Tetragonal BaPdN from first principles

This crystal was built from BaPtN (P42/mmc) by replacing Pt by Pd.

We optimised the atoms and lattice with plane-wave r2SCAN in our DFT code, keeping the symmetry. We then ran the hybrid HSE06 (our DFT code) on the result. For comparison we relaxed it with PBEsol (our DFT code) and the machine-learned potential MACE-MPA-0.

Computing times, on virtual CPUs of a shared AMD EPYC server
Method | k-points | One run
r2SCAN (our DFT code) | 9×9×4 | 52 s on 1 CPU
r2SCAN (VASP) | 9×9×4 | not given
PBEsol (our DFT code) | 9×9×4 | 25 s on 1 CPU
r2SCAN+SOC (our DFT code) | 9×9×4 | 1.7 min on 2 CPUs
MS-B86bl (VASP) | 9×9×4 | not given
HSE06 (our DFT code) | 7×7×3 | 48 s on 2 CPUs
MACE-MPA-0 | n/a | under 1 s on 1 CPU
PBEsol+DMFT (w2dynamics) | 10×10×4 | not given
One run is the wall time to compute the 6-atom cell from scratch, at fixed geometry with those k-points, plus any analysis of its bands, orbitals and charges, which differs between methods. DMFT's k-points and times are for primitive cells, which can have fewer atoms, and one run covers its bands and all the iterations of its loop.

HSE06 tends to make a metal's bands too wide and its moments too large, so a GGA is often nearer to measurement. The density of states is a broadened average over interpolated bands, and can be 20% or more from the value at the Fermi level itself.

The crystal is tetragonal (P42/mmc). Its primitive cell in JSON:
{"lattice_angstrom": [[3.9164, 0.0, 0.0], [0.0, 3.9164, 0.0], [0.0, 0.0, 8.2205]], "species": ["N", "N", "Ba", "Ba", "Pd", "Pd"], "fractional": [[0.0, 0.5, 0.0], [0.5, 0.0, 0.5], [0.0, 0.0, 0.25], [0.0, 0.0, 0.75], [0.5, 0.5, 0.0], [0.5, 0.5, 0.5]]}

Formation energy (eV/atom): r2SCAN gives −0.543, PBEsol gives −0.519, MACE-MPA-0 gives −0.425
Volume per atom (Å³): r2SCAN gives 21.01, PBEsol gives 20.32, MACE-MPA-0 gives 21.70
Bulk modulus (GPa): PBEsol gives 90, MACE-MPA-0 gives 61
Density of states at E_F (states/eV per atom): r2SCAN gives 0.42, HSE06 gives 0.34, PBEsol gives 0.40
Shear modulus (GPa): PBEsol gives 37, MACE-MPA-0 gives 27
Debye temperature from elasticity (K): PBEsol gives 282, MACE-MPA-0 gives 241

It has no band gap in r2SCAN, and the states at the Fermi level are mainly N p and Pd d. It has none in HSE06 either. Dynamical mean-field theory (PBEsol+DMFT in w2dynamics; U = 5.2 eV and J = 0.7 eV on Pd d; a static U of 6 eV on N p) describes the paramagnet at 600 K. Such results depend on U and J, and some true Mott insulators stay metals. The paramagnet is a Fermi liquid. It has a mass enhancement of 1.0 and no large unscreened d moment.

At 0 K, PBEsol finds no imaginary vibration at the zone centre.